Relaxed structures: Ir4InSe8

Films of Ir4InSe8 with (001) faces were cut to different thicknesses. Each has the bulk's composition, and bare surfaces. Indices refer to the conventional cell of the ordered crystal (F-43m). The in-plane lattice was held at the bulk's, and all atoms relaxed.

Ir4InSe8 (F-43m), relaxed in PBEsol:
{"group": "F-43m", "cell": {"a": 10.584}, "sites": [["In", "4a", 0, 0, 0], ["Ir", "16e", 0.1214, 0.1214, 0.3786], ["Se", "16e", 0.1109, 0.1109, 0.6109], ["Se", "16e", 0.1433, 0.1433, 0.1433]]}

The (001) surface of Ir4InSe8 (F-43m), 5.3 Å film, relaxed in r2SCAN:
13
Lattice="7.5174 0 0 0 7.5174 0 0 0 16.0336" pbc="T T F"
Se 0 1.533 6.409
Se 0 5.984 6.409
Se 3.759 1.464 6.693
Se 3.759 6.053 6.693
Ir 1.792 0 7.249
Ir 5.726 0 7.249
In 3.759 3.759 8.017
Ir 0 1.792 8.785
Ir 0 5.726 8.785
Se 1.464 3.759 9.341
Se 6.053 3.759 9.341
Se 1.533 0 9.624
Se 5.984 0 9.624

The (001) surface of Ir4InSe8 (F-43m), 5.3 Å film, relaxed in PBEsol:
13
Lattice="7.4844 0 0 0 7.4844 0 0 0 16.0336" pbc="T T F"
Se 0 1.519 6.412
Se 0 5.966 6.412
Se 3.742 1.443 6.705
Se 3.742 6.042 6.705
Ir 1.783 0 7.252
Ir 5.701 0 7.252
In 3.742 3.742 8.017
Ir 0 1.783 8.781
Ir 0 5.701 8.781
Se 1.443 3.742 9.329
Se 6.042 3.742 9.329
Se 1.519 0 9.622
Se 5.966 0 9.622

The (001) surface of Ir4InSe8 (F-43m), 10.6 Å film, relaxed in r2SCAN:
26
Lattice="7.5174 0 0 0 7.5174 0 0 0 21.326" pbc="T T F"
Se 3.759 1.575 6.44
Se 3.759 5.943 6.44
Se 0 1.632 6.832
Se 0 5.886 6.832
Ir 1.878 0 6.89
Ir 5.639 0 6.89
In 3.759 3.759 7.883
Se 1.661 0 9.252
Se 5.856 0 9.252
Ir 0 1.802 9.345
Ir 0 5.716 9.345
Se 1.626 3.759 9.496
Se 5.891 3.759 9.496
Se 0 2.133 11.83
Se 0 5.385 11.83
Ir 1.957 3.759 11.981
Ir 5.56 3.759 11.981
Se 3.759 2.097 12.074
Se 3.759 5.42 12.074
In 0 0 13.443
Ir 3.759 1.881 14.436
Ir 3.759 5.637 14.436
Se 2.127 3.759 14.494
Se 5.391 3.759 14.494
Se 2.184 0 14.886
Se 5.333 0 14.886

The (001) surface of Ir4InSe8 (F-43m), 10.6 Å film, relaxed in PBEsol:
26
Lattice="7.4844 0 0 0 7.4844 0 0 0 21.326" pbc="T T F"
Se 3.742 1.545 6.465
Se 3.742 5.939 6.465
Ir 1.87 0 6.916
Ir 5.614 0 6.916
Se 0 1.618 6.853
Se 0 5.866 6.853
In 3.742 3.742 7.898
Se 1.654 0 9.272
Se 5.83 0 9.272
Ir 0 1.791 9.357
Ir 0 5.694 9.357
Se 1.598 3.742 9.507
Se 5.886 3.742 9.507
Se 0 2.144 11.819
Se 0 5.341 11.819
Ir 1.952 3.742 11.969
Ir 5.533 3.742 11.969
Se 3.742 2.088 12.054
Se 3.742 5.396 12.054
In 0 0 13.428
Ir 3.742 1.872 14.41
Ir 3.742 5.613 14.41
Se 2.124 3.742 14.473
Se 5.36 3.742 14.473
Se 2.197 0 14.861
Se 5.287 0 14.861

The (001) surface of Ir4InSe8 (F-43m), 15.9 Å film, relaxed in r2SCAN:
39
Lattice="7.5174 0 0 0 7.5174 0 0 0 26.6183" pbc="T T F"
Se 3.759 1.573 6.424
Se 3.759 5.944 6.424
Se 0 1.628 6.807
Se 0 5.889 6.807
Ir 1.881 0 6.889
Ir 5.637 0 6.889
In 3.759 3.759 7.881
Se 1.669 0 9.248
Se 5.848 0 9.248
Ir 0 1.799 9.319
Ir 0 5.719 9.319
Se 1.636 3.759 9.487
Se 5.881 3.759 9.487
Se 0 2.152 11.8
Se 0 5.366 11.8
Ir 1.937 3.759 12
Ir 5.58 3.759 12
Se 3.759 2.09 12.146
Se 3.759 5.427 12.146
In 0 0 13.309
Se 2.09 3.759 14.473
Se 5.427 3.759 14.473
Ir 3.759 1.937 14.618
Ir 3.759 5.58 14.618
Se 2.152 0 14.818
Se 5.366 0 14.818
Se 3.759 1.636 17.132
Se 3.759 5.881 17.132
Ir 1.799 0 17.3
Ir 5.719 0 17.3
Se 0 1.669 17.37
Se 0 5.848 17.37
In 3.759 3.759 18.737
Ir 0 1.881 19.729
Ir 0 5.637 19.729
Se 1.628 0 19.811
Se 5.889 0 19.811
Se 1.573 3.759 20.194
Se 5.944 3.759 20.194

The (001) surface of Ir4InSe8 (F-43m), 15.9 Å film, relaxed in PBEsol:
39
Lattice="7.4844 0 0 0 7.4844 0 0 0 26.6183" pbc="T T F"
Se 3.742 1.544 6.462
Se 3.742 5.94 6.462
Se 0 1.615 6.836
Se 0 5.869 6.836
Ir 1.873 0 6.929
Ir 5.612 0 6.929
In 3.742 3.742 7.911
Se 1.661 0 9.284
Se 5.823 0 9.284
Ir 0 1.787 9.338
Ir 0 5.697 9.338
Se 1.61 3.742 9.511
Se 5.874 3.742 9.511
Se 0 2.162 11.797
Se 0 5.322 11.797
Ir 1.926 3.742 12
Ir 5.558 3.742 12
Se 3.742 2.085 12.157
Se 3.742 5.4 12.157
In 0 0 13.309
Se 2.085 3.742 14.461
Se 5.4 3.742 14.461
Ir 3.742 1.926 14.618
Ir 3.742 5.558 14.618
Se 2.162 0 14.821
Se 5.322 0 14.821
Se 3.742 1.61 17.107
Se 3.742 5.874 17.107
Ir 1.787 0 17.28
Ir 5.697 0 17.28
Se 0 1.661 17.334
Se 0 5.823 17.334
In 3.742 3.742 18.707
Ir 0 1.873 19.69
Ir 0 5.612 19.69
Se 1.615 0 19.782
Se 5.869 0 19.782
Se 1.544 3.742 20.156
Se 5.94 3.742 20.156
